Hexagonal Ta8RuAlC6 from first principles

The starting structure is that of Nb4AlC3 (P6_3/mmc), with Nb replaced by Ta and half of the Al replaced by Ru in one ordered arrangement.

Method
Our DFT code relaxed the cell in r2SCAN, with our DFT code's soft PAW datasets, plane waves to 500 eV, Gaussian smearing of 0.1 eV. A copy was also relaxed with PBEsol (our DFT code), the machine-learned potential PET-MAD-S 1.6 and the hybrid HSE06 (our DFT code).

Computing times, on virtual CPUs of a shared AMD EPYC server
Method | k-points | One run
r2SCAN (our DFT code) | 12×12×2 | 1.9 min on 1 CPU
r2SCAN (VASP) | 12×12×2 | not given
PBEsol (our DFT code) | 12×12×2 | 63 s on 1 CPU
revTPSS (VASP) | 12×12×2 | not given
r2SCAN-L (VASP) | 12×12×2 | not given
HSE06 (our DFT code) | 11×11×2 | 97 s on 8 CPUs
HISS (our DFT code) | 11×11×2 | 98 s on 8 CPUs
PET-MAD-S 1.6 | n/a | under 1 s on 1 CPU
PBEsol+DMFT (w2dynamics) | 12×12×2 | not given
One run is the wall time to compute the 16-atom cell from scratch, at fixed geometry with those k-points, plus any analysis of its bands, orbitals and charges, which differs between methods. DMFT's k-points and times are for primitive cells, which can have fewer atoms, and one run covers its bands and all the iterations of its loop.

The formation energy's elemental references include diamond-cubic C. HSE06 tends to make a metal's bands too wide and its moments too large, so a GGA is often nearer to measurement. The density of states is a broadened average over interpolated bands, and can be 20% or more from the value at the Fermi level itself.

Structure
{"space_group": "P-6m2 (No. 187)", "abc_angstrom": [3.116, 3.116, 23.992], "angles": [90, 90, 120], "sites": [["C", "2g", 0, 0, 0.3617], ["C", "2h", 0.3333, 0.6667, 0.1435], ["C", "2i", 0.6667, 0.3333, 0.2519], ["Al", "1a", 0, 0, 0], ["Ru", "1d", 0.3333, 0.6667, 0.5], ["Ta", "2i", 0.6667, 0.3333, 0.4126], ["Ta", "2i", 0.6667, 0.3333, 0.0929], ["Ta", "2h", 0.3333, 0.6667, 0.3077], ["Ta", "2g", 0, 0, 0.1971]]}

Properties
Method | Formation energy (eV/atom) | Bulk modulus (GPa) | Density of states within 0.4 eV of E_F (states/eV per atom) | Shear modulus (GPa)
r2SCAN | −0.663 | n/a | 0.35 | n/a
PBEsol | −0.616 | 275 | 0.35 | 146
PET-MAD-S 1.6 | −0.666 | 211 | n/a | 105
HSE06 | −0.690 | n/a | 0.30 | n/a

The hybrid HISS in our DFT code disagrees on the shear modulus, giving 183 GPa.

Stability
At 0 K, PBEsol finds no imaginary vibration at the zone centre, though HSE06 finds a vibration that is very soft or unstable.